Crystal record: CdSiAs2 (P3m1)

CdSiAs2 was built from CdSiBi2 (P3m1; itself made from GaN by substitution) by replacing Bi by As.

Method
LDA: plane-wave DFT (VASP), gave the structure
PET-MAD-S 1.6: machine-learned potential, relaxed for itself

Computing times, on virtual CPUs of a shared server
Method | k-points | One run
LDA (VASP) | 10×10×6 | 37 s on 1 CPU
r2SCAN (VASP) | 10×10×6 | 2.7 min on 1 CPU
PET-MAD-S 1.6 | n/a | under 1 s on 1 CPU
One run is the wall time to compute the 4-atom cell from scratch, at fixed geometry with those k-points, plus any analysis of its bands, orbitals and charges, which differs between methods.

The density of states is a broadened average over interpolated bands, and can be 20% or more from the value at the Fermi level itself. The Fermi velocity is from interpolated bands, which at times puts it 10 to 20% too low.

Structure
{"space_group": "P3m1 (No. 156)", "abc_angstrom": [4.018, 4.018, 6.794], "angles": [90, 90, 120], "sites": [["Si", "1a", 0, 0, 0.0168], ["Cd", "1b", 0.3333, 0.6667, 0.4977], ["As", "1b", 0.3333, 0.6667, 0.8826], ["As", "1a", 0, 0, 0.3529]]}

Properties
Property | LDA | PET-MAD-S 1.6
Formation energy (eV/atom) | 0.084 | −0.019
Volume per atom (Å³) | 23.75 | 24.92
Bulk modulus (GPa) | n/a | 58
Density of states at E_F (states/eV per atom) | 0.38 | n/a
Highest phonon at Γ (cm⁻¹) | n/a | 434
Mean Fermi velocity (10⁵ m/s) | 4.0 | n/a

It has no band gap in LDA.

Experiment
A sample of this composition has been made, with a cell that fits I-42d (quoted by Martinez et al., 2015).

Stability
At 0 K, local-orbital LDA in the program CP2K finds no imaginary vibration at the zone centre. In LDA it is unstable against its elements.